Relaxed structures: Fe3Pt13

One point defect at a time was put into Fe3Pt13: Fe vacancy (next to 3 Fe and 9 Pt); Pt vacancy (site 1 of 7); Pt vacancy (site 4 of 7). The perfect cell has 32 atoms. Its lattice was held, and the atoms relaxed.

Fe3Pt13 (Amm2), spin-polarized, relaxed in PBEsol:
{"group": "Amm2", "cell": {"a": 5.451, "b": 9.054, "c": 9.455}, "sites": [["Fe", "2a", 0, 0, 0.9991], ["Fe", "4c", 0.2463, 0, 0.7498], ["Pt", "2a", 0, 0, 0.5039], ["Pt", "2b", 0.5, 0, 0.5061], ["Pt", "2b", 0.5, 0, 0.9904], ["Pt", "4c", 0.2487, 0, 0.2452], ["Pt", "4d", 0, 0.244, 0.6668], ["Pt", "4e", 0.5, 0.2425, 0.668], ["Pt", "8f", 0.2475, 0.2407, 0.9163]]}

A neutral Fe vacancy (next to 3 Fe and 9 Pt) in Fe3Pt13 (Amm2), 32-atom cell, spin-polarized, relaxed in PBEsol:
31
Lattice="-5.4515 4.5268 -4.7273 5.4515 4.5268 4.7273 5.4515 4.5268 -4.7273" pbc="T T T"
Pt 1.359 9.054 -7.125
Pt -1.354 6.703 -5.522
Pt 1.352 6.721 -5.516
Pt 4.118 6.692 -5.529
Pt 4.118 11.415 -5.529
Fe -5.422 4.527 -4.717
Fe -0.004 4.527 -4.716
Pt 0.004 9.054 -4.664
Pt 5.435 9.054 -4.69
Pt 2.706 9.054 -4.641
Pt 5.451 6.848 -3.152
Pt 0.028 6.856 -3.154
Pt 5.451 11.259 -3.152
Pt 2.723 6.862 -3.14
Pt 2.723 11.245 -3.14
Pt -1.357 4.527 -2.403
Pt 1.362 4.527 -2.403
Pt 4.097 4.527 -2.412
Fe 4.048 9.054 -2.365
Fe 6.788 9.054 -2.361
Pt 1.358 2.169 -0.804
Pt 1.358 6.884 -0.804
Pt 4.097 6.877 -0.795
Pt 6.803 6.86 -0.788
Pt 2.709 9.054 -0.109
Pt 8.174 9.054 -0.1
Pt 2.712 4.527 0.066
Pt 2.735 2.325 1.584
Pt 2.735 6.728 1.584
Pt 5.479 6.724 1.573
Fe 4.094 4.527 2.331

A neutral Pt vacancy (site 1 of 7) in Fe3Pt13 (Amm2), 32-atom cell, spin-polarized, relaxed in PBEsol:
{"group": "Imm2", "cell": {"a": 9.054, "b": 10.903, "c": 9.455}, "sites": [["Fe", "2a", 0, 0, 0.0009], ["Fe", "2b", 0, 0.5, 0.9993], ["Fe", "4d", 0, 0.1212, 0.746], ["Fe", "4d", 0, 0.3763, 0.7509], ["Pt", "2b", 0, 0.5, 0.5042], ["Pt", "4c", 0.2356, 0, 0.666], ["Pt", "4c", 0.246, 0.5, 0.6674], ["Pt", "4d", 0, 0.1233, 0.2512], ["Pt", "4d", 0, 0.2464, 0.5052], ["Pt", "4d", 0, 0.2506, 0.989], ["Pt", "4d", 0, 0.3756, 0.2445], ["Pt", "8e", 0.241, 0.1242, 0.9161], ["Pt", "8e", 0.2419, 0.2488, 0.6674], ["Pt", "8e", 0.2459, 0.3773, 0.9163]]}

A neutral Pt vacancy (site 4 of 7) in Fe3Pt13 (Amm2), 32-atom cell, spin-polarized, relaxed in PBEsol:
31
Lattice="-5.4515 4.5268 -4.7273 5.4515 4.5268 4.7273 5.4515 4.5268 -4.7273" pbc="T T T"
Pt -1.35 6.708 -5.519
Pt 1.337 6.742 -5.523
Pt 4.096 6.722 -5.518
Pt 4.096 11.385 -5.518
Pt 0.01 9.054 -4.731
Pt 2.719 9.054 -4.702
Pt 5.45 9.054 -4.667
Pt -0.007 6.843 -3.152
Pt 5.456 6.795 -3.141
Pt 2.727 6.854 -3.142
Pt 2.727 11.253 -3.142
Pt 5.456 11.313 -3.141
Pt -1.386 4.527 -2.398
Pt 1.359 4.527 -2.406
Pt 4.152 4.527 -2.423
Fe 1.347 9.054 -2.372
Fe 4.098 9.054 -2.37
Fe 6.798 9.054 -2.361
Pt 1.348 2.163 -0.781
Pt 6.788 6.838 -0.796
Pt 1.348 6.89 -0.781
Pt 4.102 6.872 -0.792
Pt 2.713 9.054 -0.054
Pt 8.18 9.054 -0.103
Fe 0.014 9.054 -0.002
Fe 5.472 9.054 -0.019
Pt 2.723 4.527 0.057
Pt 2.722 2.284 1.602
Pt 5.444 6.737 1.576
Pt 2.722 6.77 1.602
Fe 4.112 4.527 2.349
